La3Y3Li3Mg2Al (Imm2)

La3Y3Li3Mg2Al was derived from LaYZnAl (F-43m) by replacing 66.7% of the Al by Ga in an ordered pattern, then replacing Ga by Mg, then replacing Zn by Li.

The geometry is from r2SCAN (500 eV cutoff) under symmetry constraints. Values from the hybrid HSE06, PBEsol and the machine-learned potential MACE-MPA-0 follow a separate relaxation.

Computing times, on virtual CPUs of a shared AMD EPYC server
Method | k-points | One run
r2SCAN | 6×6×6 | 3.2 min on 1 CPU
PBEsol | 6×6×6 | 1.7 min on 1 CPU
HSEsol | 6×6×6 | 80 s on 12 CPUs
HSE06 | 6×6×6 | 90 s on 12 CPUs
MACE-MPA-0 | n/a | under 1 s on 1 CPU
One run is the wall time to compute the 12-atom cell from scratch, at fixed geometry with those k-points, plus any analysis of its bands, orbitals and charges, which differs between methods.

HSE06 tends to make a metal's bands too wide and its moments too large, so a GGA is often nearer to measurement. The density of states is a broadened average over interpolated bands, and can be 20% or more from the value at the Fermi level itself.

The crystal is orthorhombic, Imm2 (No. 44), with a = 5.415 Å, b = 16.260 Å, c = 7.707 Å. Its sites are Mg 4d (0, 0.3339, 0.750); Al 2a (0, 0, 0.751); Li 4d (0, 0.3269, 0.251), 2a (0, 0, 0.247); Y 4d (0, 0.1611, 0.509), 2b (0, 1/2, 0.484); La 4d (0, 0.1628, 0.994), 2b (0, 1/2, 0.011).

Formation energy (eV/atom): r2SCAN gives −0.073, HSE06 gives −0.101, PBEsol gives −0.036, MACE-MPA-0 gives −0.058
Volume per atom (Å³): r2SCAN gives 28.27, HSE06 gives 28.32, PBEsol gives 26.87, MACE-MPA-0 gives 27.77
Bulk modulus (GPa): PBEsol gives 37, MACE-MPA-0 gives 32
Density of states within 0.4 eV of E_F (states/eV per atom): r2SCAN gives 1.07, HSE06 gives 0.92, PBEsol gives 1.14
Shear modulus (GPa): PBEsol gives 20, MACE-MPA-0 gives 21
Debye temperature from elasticity (K): PBEsol gives 247, MACE-MPA-0 gives 251

It has no band gap in r2SCAN, and the states at the Fermi level are mainly La d and Y d. It has none in HSEsol or HSE06 either.

At 0 K, r2SCAN finds no imaginary vibration at the zone centre.